Relaxed structures: PdS2

Films of PdS2 with (010) faces were cut to different thicknesses. Each has the bulk's composition, and bare surfaces. The in-plane lattice was held at the bulk's, and all atoms relaxed.

PdS2 (Pbca), relaxed in LDA (Quantum ESPRESSO):
{"group": "Pbca", "cell": {"a": 5.471, "b": 5.531, "c": 6.943}, "sites": [["Pd", "4a", 0, 0, 0], ["S", "8c", 0.1062, 0.1104, 0.4126]]}

The (010) surface of PdS2 (Pbca), 5.6 Å film, relaxed in LDA (Quantum ESPRESSO):
12
Lattice="6.9421 0 0 0 5.4712 0 0 0 17.008" pbc="T T F"
S 2.635 2.061 6.353
S 0.836 4.796 6.353
Pd 2.813 0.006 7.331
Pd 0.659 2.742 7.331
S 6.71 0.669 7.548
S 3.704 3.404 7.548
S 3.239 0.669 9.46
S 0.232 3.404 9.46
Pd 6.284 0.006 9.677
Pd 4.13 2.742 9.677
S 6.106 2.061 10.655
S 4.307 4.796 10.655

The (010) surface of PdS2 (Pbca), 8.4 Å film, relaxed in LDA (Quantum ESPRESSO):
18
Lattice="6.9421 0 0 0 5.4712 0 0 0 19.7988" pbc="T T F"
S 2.679 2.006 6.376
S 0.792 4.741 6.376
Pd 0.522 2.631 7.176
Pd 2.949 5.366 7.176
S 6.639 0.528 7.623
S 3.774 3.263 7.623
S 2.843 0.584 9.358
S 0.628 3.319 9.358
Pd 0 0 9.899
Pd 3.471 2.736 9.899
S 6.314 2.152 10.441
S 4.099 4.888 10.441
S 3.168 2.208 12.176
S 0.303 4.944 12.176
Pd 3.993 0.105 12.623
Pd 6.42 2.841 12.623
S 6.15 0.73 13.422
S 4.263 3.465 13.422

The (010) surface of PdS2 (Pbca), 11.2 Å film, relaxed in LDA (Quantum ESPRESSO):
24
Lattice="6.9421 0 0 0 5.4712 0 0 0 22.5897" pbc="T T F"
S 2.648 2.043 6.375
S 0.823 4.778 6.375
Pd 0.536 2.667 7.184
Pd 2.935 5.403 7.184
S 6.619 0.573 7.593
S 3.794 3.309 7.593
S 2.992 0.653 9.335
S 0.479 3.388 9.335
Pd 6.846 0.055 9.878
Pd 3.567 2.791 9.878
S 6.276 2.216 10.569
S 4.137 4.951 10.569
S 2.805 2.216 12.02
S 0.666 4.951 12.02
Pd 3.375 0.055 12.712
Pd 0.096 2.791 12.712
S 6.463 0.653 13.255
S 3.95 3.388 13.255
S 3.148 0.573 14.997
S 0.323 3.309 14.997
Pd 4.007 2.667 15.405
Pd 6.406 5.403 15.405
S 6.119 2.043 16.215
S 4.294 4.778 16.215
